Crystal record: BaTiSe3 (I4/mcm)

BaTiSe3 was built from BaZrO3 (I4/mcm) by replacing O by Se, then replacing Zr by Ti.

The geometry is from r2SCAN (VASP, 520 eV cutoff) under symmetry constraints. Single-point runs followed with the hybrid HSE06 (VASP). Values from PBEsol (VASP) and the machine-learned potential PET-MAD-S 1.6 follow a separate relaxation.

Computing times, on virtual CPUs of a shared Intel Xeon server
Method | k-points | One run
r2SCAN (VASP) | 6×6×6 | not given
r2SCAN (GPAW) | 6×6×6 | 4.2 min on 6 CPUs
PBEsol (VASP) | 6×6×6 | not given
MS-PBEl (VASP) | 6×6×6 | not given
HSE06 (VASP) | 6×6×6 | not given
PET-MAD-S 1.6 | n/a | under 1 s on 1 CPU
PBEsol+DMFT (w2dynamics) | 6×6×6 | not given
One run is the wall time to compute the 10-atom cell from scratch, at fixed geometry with those k-points, plus any analysis of its bands, orbitals and charges, which differs between methods. HSE06 (VASP) takes its exact exchange from every second k-point along each axis. DMFT's k-points and times are for primitive cells, which can have fewer atoms, and one run covers its bands and all the iterations of its loop.

A machine-learned potential finds that this structure, once disturbed, distorts and gains at least 26 meV per atom. The density of states is a broadened average over interpolated bands, and can be 20% or more from the value at the Fermi level itself.

Band gap (eV): r2SCAN gives 0.18, HSE06 gives 0.55, PBEsol gives 0.00
Formation energy (eV/atom): r2SCAN gives −1.694, PBEsol gives −1.481, PET-MAD-S 1.6 gives −1.718
Volume per atom (Å³): r2SCAN gives 25.71, PBEsol gives 24.69, PET-MAD-S 1.6 gives 25.84
Bulk modulus (GPa): PET-MAD-S 1.6 gives 63
Density of states at E_F (states/eV per atom): PBEsol gives 0.11

The r2SCAN gap is so narrow that the bands may be crossed or inverted. Dynamical mean-field theory (PBEsol+DMFT in w2dynamics; U = 3.7 eV and J = 0.57 eV on Ti d; a static U of 3 eV on Se p) describes the paramagnet at 600 K. Such results depend on U and J, and some true Mott insulators stay metals. The paramagnet is a semimetal, or has a gap too narrow to survive at this temperature. It has no large unscreened d moment.

At 0 K, PET-MAD-S 1.6 finds it unstable, with imaginary vibration at the zone centre (down to 127i cm⁻¹).

Tetragonal, I4/mcm (No. 140), with a = 6.998 Å, c = 10.500 Å
Se 4a (0, 0, 1/4), 8h (0.302, 0.198, 0)
Ti 4c (0, 0, 0)
Ba 4b (0, 1/2, 1/4)